Crystal record: Cd3Hg2Se3TeS (Cm)

This crystal was modelled from Cd3Zn2Se3Te2 (Cm; itself made from CdSe by substitution) by replacing 50% of the Te by S in an ordered pattern, then replacing Zn by Hg.

Method
We optimised the atoms and lattice with plane-wave HSE06 in VASP, keeping the symmetry. For comparison we relaxed it with r2SCAN (VASP) and the machine-learned potential PET-OMat-S.

Computing times, on virtual CPUs of a shared Intel Xeon server
Method | k-points | One run
HSE06 (VASP) | 3×2×3 | 3.9 min on 8 CPUs
r2SCAN (VASP) | 6×5×6 | 5.3 min on 8 CPUs
PET-OMat-S | n/a | under 1 s on 1 CPU
One run is the wall time to compute the 10-atom cell from scratch, at fixed geometry with those k-points, plus any analysis of its bands, orbitals and charges, which differs between methods. Semilocal runs correct the energies, forces and stresses of HSE06 (VASP) for a coarse k-mesh, and a single run's time leaves them out.

Spin-orbit coupling is left out of the properties listed below, though the crystal holds Hg and Te. The formation energy's elemental references include the S8 molecule. The HSE06 k-mesh is coarse, which can put its gap about 0.1 eV off.

Structure
data_Cd3Hg2Se3TeS
_symmetry_space_group_name_H-M 'Cm'
_symmetry_Int_Tables_number 8
_cell_length_a 22.748
_cell_length_b 4.379
_cell_length_c 6.178
_cell_angle_alpha 90
_cell_angle_beta 105.69
_cell_angle_gamma 90
loop_
_atom_site_label
_atom_site_fract_x
_atom_site_fract_y
_atom_site_fract_z
Hg1 0.9958 0 0.0113
Hg2 0.4045 0 0.4101
Se1 0.8984 0 0.6524
Se2 0.3039 0 0.0545
Se3 0.701 0 0.4508
Cd1 0.7987 0 0.8047
Cd2 0.2065 0 0.2112
Cd3 0.5951 0 0.562
S1 0.4966 0 0.2439
Te1 0.0993 0 0.8492

Properties
Band gap (eV): HSE06 gives 0.70, r2SCAN gives 0.21
Formation energy (eV/atom): HSE06 gives −0.523, r2SCAN gives −0.500, PET-OMat-S gives −0.406
Volume per atom (Å³): HSE06 gives 29.63, r2SCAN gives 29.62, PET-OMat-S gives 30.65
Bulk modulus (GPa): PET-OMat-S gives 42

In HSE06 the conduction edge is mainly Hg s, Cd s and Se s.

Stability
At 0 K, PET-OMat-S finds no imaginary vibration in a supercell of 80 atoms.